Relaxed structures: RbAuS2

Films of RbAuS2 with (100) faces were cut to different thicknesses. Each has the bulk's composition, and bare surfaces. Indices refer to the conventional cell of the ordered crystal (Cmcm). The in-plane lattice was held at the bulk's, and all atoms relaxed.

The (100) surface of RbAuS2 (Cmcm), 5.7 Å film, relaxed in HSE06 (VASP):
16
Lattice="13.9736 0 0 0 6.9826 0 0 0 15.849" pbc="T T F"
Rb 4.201 1.746 6.435
Rb 9.773 5.237 6.435
S 12.417 0.013 6.877
Au 0.013 1.746 6.866
S 1.556 3.504 6.877
S 12.417 3.478 6.877
Au 13.96 5.237 6.866
S 1.556 6.97 6.877
S 5.43 0.013 8.972
Au 7 1.746 8.983
S 5.43 3.478 8.972
S 8.543 3.504 8.972
Au 6.974 5.237 8.983
S 8.543 6.97 8.972
Rb 11.188 1.746 9.414
Rb 2.786 5.237 9.414

The (100) surface of RbAuS2 (Cmcm), 5.7 Å film, relaxed in PBEsol (Quantum ESPRESSO):
16
Lattice="13.5307 0 0 0 6.987 0 0 0 15.849" pbc="T T F"
Rb 4.127 1.747 6.45
Rb 9.404 5.24 6.45
Au 0.02 1.747 6.848
Au 13.511 5.24 6.848
S 11.975 0.019 6.855
S 1.556 3.513 6.855
S 11.975 3.474 6.855
S 1.556 6.968 6.855
S 5.209 0.019 8.994
Au 6.785 1.747 9.001
S 5.209 3.474 8.994
S 8.321 3.513 8.994
Au 6.745 5.24 9.001
S 8.321 6.968 8.994
Rb 10.892 1.747 9.399
Rb 2.639 5.24 9.399

The (100) surface of RbAuS2 (Cmcm), 5.7 Å film, relaxed in r2SCAN (VASP):
16
Lattice="13.7342 0 0 0 7.0049 0 0 0 15.849" pbc="T T F"
Rb 4.217 1.751 6.444
Rb 9.517 5.254 6.444
S 12.167 0.015 6.807
Au 0.016 1.751 6.802
S 1.567 3.517 6.807
S 12.167 3.487 6.807
Au 13.718 5.254 6.802
S 1.567 6.99 6.807
S 5.3 0.015 9.042
Au 6.883 1.751 9.047
S 5.3 3.487 9.042
S 8.434 3.517 9.042
Au 6.851 5.254 9.047
S 8.434 6.99 9.042
Rb 11.084 1.751 9.405
Rb 2.65 5.254 9.405

The (100) surface of RbAuS2 (Cmcm), 8.5 Å film, relaxed in HSE06 (VASP):
24
Lattice="13.9736 0 0 0 6.9826 0 0 0 18.6979" pbc="T T F"
S 12.414 0.02 6.462
Au 0.02 1.746 6.451
S 1.559 3.512 6.462
S 12.414 3.471 6.462
Au 13.953 5.237 6.451
S 1.559 6.962 6.462
Rb 4.166 1.746 6.676
Rb 9.807 5.237 6.676
S 5.42 0.018 9.349
Au 7.007 1.746 9.349
Rb 11.756 1.746 9.349
S 5.42 3.474 9.349
S 8.553 3.509 9.349
Rb 2.218 5.237 9.349
Au 6.966 5.237 9.349
S 8.553 6.965 9.349
Rb 4.166 1.746 12.022
Rb 9.807 5.237 12.022
S 12.414 0.02 12.236
Au 0.02 1.746 12.247
S 1.559 3.512 12.236
S 12.414 3.471 12.236
Au 13.953 5.237 12.247
S 1.559 6.962 12.236

The (100) surface of RbAuS2 (Cmcm), 8.5 Å film, relaxed in PBEsol (Quantum ESPRESSO):
24
Lattice="13.5307 0 0 0 6.987 0 0 0 18.6979" pbc="T T F"
S 11.973 0.029 6.487
Au 0.03 1.747 6.481
S 1.558 3.523 6.487
S 11.973 3.464 6.487
Au 13.501 5.24 6.481
S 1.558 6.958 6.487
Rb 4.084 1.747 6.698
Rb 9.446 5.24 6.698
S 5.199 0.017 9.349
Au 6.787 1.747 9.349
Rb 11.404 1.747 9.349
S 5.199 3.477 9.349
S 8.332 3.51 9.349
Rb 2.126 5.24 9.349
Au 6.744 5.24 9.349
S 8.332 6.97 9.349
Rb 4.084 1.747 12
Rb 9.446 5.24 12
S 11.973 0.029 12.211
Au 0.03 1.747 12.217
S 1.558 3.523 12.211
S 11.973 3.464 12.211
Au 13.501 5.24 12.217
S 1.558 6.958 12.211

The (100) surface of RbAuS2 (Cmcm), 8.5 Å film, relaxed in r2SCAN (VASP):
24
Lattice="13.7342 0 0 0 7.0049 0 0 0 18.6979" pbc="T T F"
S 12.165 0.024 6.457
Au 0.024 1.751 6.451
S 1.569 3.526 6.457
S 12.165 3.478 6.457
Au 13.71 5.254 6.451
S 1.569 6.981 6.457
Rb 4.167 1.751 6.645
Rb 9.567 5.254 6.645
S 5.29 0.011 9.349
Au 6.883 1.751 9.349
Rb 11.567 1.751 9.349
S 5.29 3.492 9.349
S 8.445 3.513 9.349
Rb 2.168 5.254 9.349
Au 6.852 5.254 9.349
S 8.445 6.994 9.349
Rb 4.167 1.751 12.053
Rb 9.567 5.254 12.053
S 12.165 0.024 12.241
Au 0.024 1.751 12.247
S 1.569 3.526 12.241
S 12.165 3.478 12.241
Au 13.71 5.254 12.247
S 1.569 6.981 12.241

The (100) surface of RbAuS2 (Cmcm), 11.4 Å film, relaxed in HSE06 (VASP):
32
Lattice="13.9736 0 0 0 6.9826 0 0 0 21.5469" pbc="T T F"
Au 0.019 1.746 6.55
Rb 4.184 1.746 6.549
Rb 9.789 5.237 6.549
Au 13.954 5.237 6.55
S 12.415 0.02 6.561
S 1.558 3.511 6.561
S 12.415 3.471 6.561
S 1.558 6.963 6.561
S 5.421 0.016 9.19
Au 7.006 1.746 9.186
S 5.421 3.475 9.19
S 8.552 3.507 9.19
Au 6.967 5.237 9.186
S 8.552 6.967 9.19
Rb 11.591 1.746 9.381
Rb 2.383 5.237 9.381
Rb 4.604 1.746 12.166
Rb 9.369 5.237 12.166
S 12.408 0.016 12.357
Au 0.019 1.746 12.361
S 1.566 3.507 12.357
S 12.408 3.475 12.357
Au 13.954 5.237 12.361
S 1.566 6.967 12.357
S 5.428 0.02 14.986
Au 7.006 1.746 14.997
Rb 11.171 1.746 14.998
S 5.428 3.471 14.986
S 8.545 3.511 14.986
Rb 2.802 5.237 14.998
Au 6.967 5.237 14.997
S 8.545 6.963 14.986

The (100) surface of RbAuS2 (Cmcm), 11.4 Å film, relaxed in PBEsol (Quantum ESPRESSO):
32
Lattice="13.5307 0 0 0 6.987 0 0 0 21.5469" pbc="T T F"
S 11.973 0.028 6.571
Au 0.028 1.747 6.567
Rb 4.105 1.747 6.647
S 1.557 3.522 6.571
S 11.973 3.465 6.571
Rb 9.426 5.24 6.647
Au 13.502 5.24 6.567
S 1.557 6.959 6.571
S 5.2 0.018 9.274
Au 6.788 1.747 9.267
S 5.2 3.476 9.274
S 8.331 3.511 9.274
Au 6.742 5.24 9.267
S 8.331 6.969 9.274
Rb 11.252 1.747 9.363
Rb 2.279 5.24 9.363
Rb 4.487 1.747 12.184
Rb 9.044 5.24 12.184
S 11.965 0.018 12.273
Au 0.023 1.747 12.279
S 1.565 3.511 12.273
S 11.965 3.476 12.273
Au 13.508 5.24 12.279
S 1.565 6.969 12.273
Rb 10.87 1.747 14.9
Rb 2.661 5.24 14.9
S 5.208 0.028 14.976
Au 6.794 1.747 14.98
S 5.208 3.465 14.976
S 8.323 3.522 14.976
Au 6.737 5.24 14.98
S 8.323 6.959 14.976

The (100) surface of RbAuS2 (Cmcm), 11.4 Å film, relaxed in r2SCAN (VASP):
32
Lattice="13.7342 0 0 0 7.0049 0 0 0 21.5469" pbc="T T F"
S 12.166 0.023 6.546
Au 0.023 1.751 6.537
S 1.569 3.525 6.546
S 12.166 3.48 6.546
Au 13.712 5.254 6.537
S 1.569 6.982 6.546
Rb 4.185 1.751 6.55
Rb 9.549 5.254 6.55
S 5.291 0.012 9.226
Au 6.884 1.751 9.224
S 5.291 3.49 9.226
S 8.443 3.515 9.226
Au 6.85 5.254 9.224
S 8.443 6.992 9.226
Rb 11.421 1.751 9.372
Rb 2.313 5.254 9.372
Rb 4.554 1.751 12.175
Rb 9.18 5.254 12.175
S 12.158 0.012 12.321
Au 0.017 1.751 12.323
S 1.576 3.515 12.321
S 12.158 3.49 12.321
Au 13.717 5.254 12.323
S 1.576 6.992 12.321
S 5.298 0.023 15.001
Au 6.89 1.751 15.009
Rb 11.053 1.751 14.997
S 5.298 3.48 15.001
S 8.436 3.525 15.001
Rb 2.682 5.254 14.997
Au 6.844 5.254 15.009
S 8.436 6.982 15.001

The (100) surface of RbAuS2 (Cmcm), 14.2 Å film, relaxed in HSE06 (VASP):
40
Lattice="13.9736 0 0 0 6.9826 0 0 0 24.3958" pbc="T T F"
S 12.415 0.02 6.462
Au 0.02 1.746 6.454
S 1.559 3.511 6.462
S 12.415 3.471 6.462
Au 13.954 5.237 6.454
S 1.559 6.963 6.462
Rb 4.179 1.746 6.622
Rb 9.795 5.237 6.622
S 5.421 0.018 9.279
Au 7.008 1.746 9.272
Rb 11.612 1.746 9.282
S 5.421 3.473 9.279
S 8.553 3.509 9.279
Rb 2.362 5.237 9.282
Au 6.966 5.237 9.272
S 8.553 6.965 9.279
S 12.408 0.016 12.198
Au 0.021 1.746 12.198
Rb 4.494 1.746 12.198
S 1.565 3.508 12.198
S 12.408 3.475 12.198
Rb 9.48 5.237 12.198
Au 13.953 5.237 12.198
S 1.565 6.966 12.198
S 5.421 0.018 15.117
Au 7.008 1.746 15.124
Rb 11.612 1.746 15.114
S 5.421 3.473 15.117
S 8.553 3.509 15.117
Rb 2.362 5.237 15.114
Au 6.966 5.237 15.124
S 8.553 6.965 15.117
Rb 4.179 1.746 17.774
Rb 9.795 5.237 17.774
S 12.415 0.02 17.934
Au 0.02 1.746 17.942
S 1.559 3.511 17.934
S 12.415 3.471 17.934
Au 13.954 5.237 17.942
S 1.559 6.963 17.934

The (100) surface of RbAuS2 (Cmcm), 14.2 Å film, relaxed in PBEsol (Quantum ESPRESSO):
40
Lattice="13.5307 0 0 0 6.987 0 0 0 24.3958" pbc="T T F"
S 11.973 0.029 6.507
Au 0.029 1.747 6.505
S 1.557 3.522 6.507
S 11.973 3.465 6.507
Au 13.502 5.24 6.505
S 1.557 6.958 6.507
Rb 4.096 1.747 6.69
Rb 9.434 5.24 6.69
S 5.2 0.019 9.328
Au 6.789 1.747 9.319
Rb 11.276 1.747 9.312
S 5.2 3.474 9.328
S 8.331 3.513 9.328
Rb 2.254 5.24 9.312
Au 6.742 5.24 9.319
S 8.331 6.968 9.328
S 11.966 0.02 12.198
Au 0.026 1.747 12.198
Rb 4.382 1.747 12.198
S 1.565 3.514 12.198
S 11.966 3.473 12.198
Rb 9.149 5.24 12.198
Au 13.505 5.24 12.198
S 1.565 6.967 12.198
S 5.2 0.019 15.068
Au 6.789 1.747 15.077
Rb 11.276 1.747 15.084
S 5.2 3.474 15.068
S 8.331 3.513 15.068
Rb 2.254 5.24 15.084
Au 6.742 5.24 15.077
S 8.331 6.968 15.068
Rb 4.096 1.747 17.706
Rb 9.434 5.24 17.706
S 11.973 0.029 17.888
Au 0.029 1.747 17.891
S 1.557 3.522 17.888
S 11.973 3.465 17.888
Au 13.502 5.24 17.891
S 1.557 6.958 17.888

The (100) surface of RbAuS2 (Cmcm), 14.2 Å film, relaxed in r2SCAN (VASP):
40
Lattice="13.7342 0 0 0 7.0049 0 0 0 24.3958" pbc="T T F"
S 12.165 0.023 6.462
Au 0.023 1.751 6.458
S 1.569 3.525 6.462
S 12.165 3.479 6.462
Au 13.711 5.254 6.458
S 1.569 6.982 6.462
Rb 4.18 1.751 6.61
Rb 9.555 5.254 6.61
S 5.291 0.014 9.298
Au 6.885 1.751 9.293
Rb 11.441 1.751 9.29
S 5.291 3.489 9.298
S 8.444 3.516 9.298
Rb 2.294 5.254 9.29
Au 6.849 5.254 9.293
S 8.444 6.991 9.298
S 12.159 0.015 12.198
Au 0.02 1.751 12.198
Rb 4.45 1.751 12.198
S 1.575 3.517 12.198
S 12.159 3.488 12.198
Rb 9.284 5.254 12.198
Au 13.714 5.254 12.198
S 1.575 6.99 12.198
S 5.291 0.014 15.098
Au 6.885 1.751 15.103
Rb 11.441 1.751 15.105
S 5.291 3.489 15.098
S 8.444 3.516 15.098
Rb 2.294 5.254 15.105
Au 6.849 5.254 15.103
S 8.444 6.991 15.098
Rb 4.18 1.751 17.786
Rb 9.555 5.254 17.786
S 12.165 0.023 17.934
Au 0.023 1.751 17.938
S 1.569 3.525 17.934
S 12.165 3.479 17.934
Au 13.711 5.254 17.938
S 1.569 6.982 17.934
